Relaxed structures: MnFePtNi

A uniaxial stress strained MnFePtNi along [100]. Positive strain is tensile. Indices refer to the conventional cell of the ordered crystal (Pmmm). On the tetragonal axes of the simpler crystal in which Mn and Fe aren't told apart, [100] is of the type <001>. The atoms and the rest of the lattice relaxed, so that the only stress is the imposed one.

MnFePtNi (Pmmm), -3% uniaxial strain along [100], spin-polarized, relaxed in PBE (VASP):
{"group": "Pmmm", "cell": {"a": 3.549, "b": 3.84, "c": 3.843}, "sites": [["Fe", "1c", 0, 0, 0.5], ["Mn", "1e", 0, 0.5, 0], ["Ni", "1b", 0.5, 0, 0], ["Pt", "1h", 0.5, 0.5, 0.5]]}

MnFePtNi (Pmmm), -1.5% uniaxial strain along [100], spin-polarized, relaxed in PBE (VASP):
{"group": "Pmmm", "cell": {"a": 3.604, "b": 3.81, "c": 3.817}, "sites": [["Fe", "1e", 0, 0.5, 0], ["Mn", "1c", 0, 0, 0.5], ["Ni", "1b", 0.5, 0, 0], ["Pt", "1h", 0.5, 0.5, 0.5]]}

MnFePtNi (Pmmm), +1.5% uniaxial strain along [100], spin-polarized, relaxed in PBE (VASP):
{"group": "Pmmm", "cell": {"a": 3.713, "b": 3.747, "c": 3.773}, "sites": [["Fe", "1e", 0, 0.5, 0], ["Mn", "1c", 0, 0, 0.5], ["Ni", "1b", 0.5, 0, 0], ["Pt", "1h", 0.5, 0.5, 0.5]]}

MnFePtNi (Pmmm), +3% uniaxial strain along [100], spin-polarized, relaxed in PBE (VASP):
{"group": "Pmmm", "cell": {"a": 3.72, "b": 3.754, "c": 3.768}, "sites": [["Fe", "1b", 0.5, 0, 0], ["Mn", "1e", 0, 0.5, 0], ["Ni", "1c", 0, 0, 0.5], ["Pt", "1h", 0.5, 0.5, 0.5]]}

MnFePtNi (Pmmm), +3% uniaxial strain along [100], other dimensions held, spin-polarized, relaxed in PBE (VASP):
{"group": "Pmmm", "cell": {"a": 3.768, "b": 3.776, "c": 3.794}, "sites": [["Fe", "1e", 0, 0.5, 0], ["Mn", "1c", 0, 0, 0.5], ["Ni", "1b", 0.5, 0, 0], ["Pt", "1h", 0.5, 0.5, 0.5]]}
